Relaxed structures: CsInTe3

Films of CsInTe3 with (010) faces were cut to different thicknesses. Each has the bulk's composition, and bare surfaces. Indices refer to the conventional cell of the ordered crystal (P21/c). The in-plane lattice was held at the bulk's, and all atoms relaxed.

The (010) surface of CsInTe3 (P21/c), 6.6 Å film, relaxed in PBEsol (Quantum ESPRESSO) (doubtful):
10
Lattice="7.8398 0.0303 0 -0.9708 7.8235 0 0 0 18.2658" pbc="T T F"
Te 0.698 5.812 6.505
Cs 1.977 2.296 7.127
Te 6.59 4.403 7.835
Te 5.136 0.369 7.967
In 2.05 6.611 8.832
In 5.97 6.626 9.434
Te 1.216 0.354 10.299
Te 2.67 4.388 10.43
Cs 5.897 2.311 11.138
Te 4.618 5.827 11.761

The (010) surface of CsInTe3 (P21/c), 13.3 Å film, relaxed in PBEsol (Quantum ESPRESSO):
20
Lattice="7.8398 0.0303 0 -0.9708 7.8235 0 0 0 24.8934" pbc="T T F"
Te 0.431 5.777 6.652
Cs 0.788 1.941 7.017
Te 6.088 4.671 8.099
Te 4.978 0.808 8.306
In 2.112 6.611 8.719
In 5.779 6.939 9.661
Te 3.25 4.332 9.925
Te 1.306 0.331 10.364
Cs 5.978 2.301 11.752
Te 4.504 5.877 11.961
Te 2.365 1.977 12.932
Cs 0.891 5.553 13.141
Te 5.563 7.523 14.53
Te 3.619 3.522 14.969
In 1.09 0.915 15.233
In 4.757 1.243 16.174
Te 1.891 7.046 16.588
Te 0.781 3.183 16.794
Cs 6.081 5.913 17.876
Te 6.438 2.077 18.241

The (010) surface of CsInTe3 (P21/c), 19.9 Å film, relaxed in PBEsol (Quantum ESPRESSO):
30
Lattice="7.8398 0.0303 0 -0.9708 7.8235 0 0 0 31.521" pbc="T T F"
Te 0.543 5.76 6.693
Cs 0.966 1.941 7.116
Te 6.199 4.637 8.129
Te 5.082 0.777 8.339
In 2.214 6.581 8.773
In 5.902 6.913 9.674
Te 3.369 4.298 9.961
Te 1.414 0.27 10.454
Cs 6.105 2.24 11.805
Te 4.618 5.855 11.977
Te 2.488 1.966 13.089
Cs 1.085 5.618 13.327
Te 5.693 7.319 14.696
Te 4.125 3.455 14.858
In 0.991 1.13 15.332
In 4.911 1.145 16.189
Te 0.205 3.44 16.663
Te 1.773 7.304 16.825
Cs 5.005 5.633 18.194
Te 6.408 1.981 18.432
Te 0.698 5.84 19.544
Cs 2.185 2.225 19.715
Te 5.334 0.285 21.067
Te 7.289 4.313 21.56
In 1.983 6.897 21.847
In 6.134 6.596 22.748
Te 1.162 0.762 23.182
Te 2.28 4.622 23.392
Cs 4.886 1.956 24.405
Te 4.463 5.775 24.828
